Crystal record: Mo3Re5 (P4/mmm)

This crystal was built from V3Cr5 (P4/mmm) by replacing V by Mo, then replacing Cr by Re.

How was it computed?
We optimised the atoms and lattice with plane-wave PBEsol in Quantum ESPRESSO, keeping the symmetry. We then ran the hybrid HSE06 (VASP) on the result. For comparison we relaxed it with the machine-learned potential PET-OMat-S.

Computing times, on virtual CPUs of a shared Intel Xeon server
Method | k-points | One run
PBEsol (Quantum ESPRESSO) | 12×12×3 | 2.7 min on 8 CPUs
r2SCAN (VASP) | 12×12×3 | not given
MVS (VASP) | 12×12×3 | not given
HSE06 (VASP) | 12×12×4 | not given
PET-OMat-S | n/a | under 1 s on 1 CPU
One run is the wall time to compute the 8-atom cell from scratch, at fixed geometry with those k-points, plus any analysis of its bands, orbitals and charges, which differs between methods. HSE06 (VASP) takes its exact exchange from every second k-point along each axis.

A machine-learned potential finds that this structure, once disturbed, distorts and gains at least 16 meV per atom. HSE06 tends to make a metal's bands too wide and its moments too large, so a GGA is often nearer to measurement. The density of states is a broadened average over interpolated bands, and can be 20% or more from the value at the Fermi level itself.

Where are the atoms?
The crystal is tetragonal, P4/mmm (No. 123), with a = 3.098 Å, c = 12.406 Å. Its sites are Mo 1a (0, 0, 0), 2h (1/2, 1/2, 0.3755); Re 1b (0, 0, 1/2), 2g (0, 0, 0.2500), 2h (1/2, 1/2, 0.1242).

What does the calculation predict?
Method | Formation energy (eV/atom) | Volume per atom (Å³) | Bulk modulus (GPa) | Density of states at E_F (states/eV per atom)
PBEsol | 0.157 | 14.88 | n/a | 0.87
HSE06 | n/a | n/a | n/a | 0.68
PET-OMat-S | 0.158 | 15.38 | 302 | n/a

It has no band gap in PBEsol, and the states at the Fermi level are mainly Re d and Mo d. It has none in HSE06 either.

What is known of its stability?
At 0 K, PET-OMat-S finds it unstable, with imaginary vibration at the zone centre (down to 103i cm⁻¹). In PBEsol it is unstable against its elements.